Trigonal TaZrMoP3 from first principles

TaZrMoP3 was built from TaNbMoP3 (R3; itself made from MoP by substitution) by replacing Nb by Zr.

How was it computed?
The geometry is from r2SCAN (our DFT code, 500 eV cutoff) under symmetry constraints. Values from PBEsol (our DFT code) and the machine-learned potential PET-OMAD-S follow a separate relaxation.

Computing times, on virtual CPUs of a shared AMD EPYC server
Method | k-points | One run
r2SCAN (our DFT code) | 8×8×8 | 69 s on 1 CPU
r2SCAN (VASP) | 8×8×8 | not given
PBEsol (our DFT code) | 8×8×8 | 47 s on 1 CPU
r2SCAN+SOC (our DFT code) | 8×8×8 | 2 min on 1 CPU
TM (VASP) | 8×8×8 | not given
HSE06 (our DFT code) | 8×8×8 | 63 s on 6 CPUs
PET-OMAD-S | n/a | under 1 s on 1 CPU
One run is the wall time to compute the 6-atom cell from scratch, at fixed geometry with those k-points, plus any analysis of its bands, orbitals and charges, which differs between methods.

The formation energy's elemental references include orthorhombic P.

Where are the atoms?
data_TaZrMoP3
_symmetry_space_group_name_H-M 'R3'
_symmetry_Int_Tables_number 146
_cell_length_a 5.81
_cell_length_b 5.81
_cell_length_c 9.975
_cell_angle_alpha 90
_cell_angle_beta 90
_cell_angle_gamma 120
loop_
_atom_site_label
_atom_site_fract_x
_atom_site_fract_y
_atom_site_fract_z
P1 0.0091 0.3455 0.1667
Zr1 0 0 0.0005
Mo1 0 0 0.6691
Ta1 0 0 0.3302

Zr has 6 P at 2.57 to 2.58 Å; Ta has 6 P at 2.53 to 2.57 Å; Mo has 6 P at 2.52 to 2.55 Å.

What does the calculation predict?
Property | r2SCAN | PBEsol | PET-OMAD-S
Formation energy (eV/atom) | −1.012 | −1.024 | −1.028
Volume per atom (Å³) | 16.20 | 15.78 | 15.77
Bulk modulus (GPa) | n/a | 193 | 181
Shear modulus (GPa) | n/a | 123 | 108
Debye temperature from elasticity (K) | n/a | 513 | 482
Highest TO phonon at Γ (cm⁻¹) | n/a | 400 | 403

It has no band gap in r2SCAN. It has none in HSE06 either.

What is known of its stability?
At 0 K, PBEsol finds no imaginary vibration at the zone centre.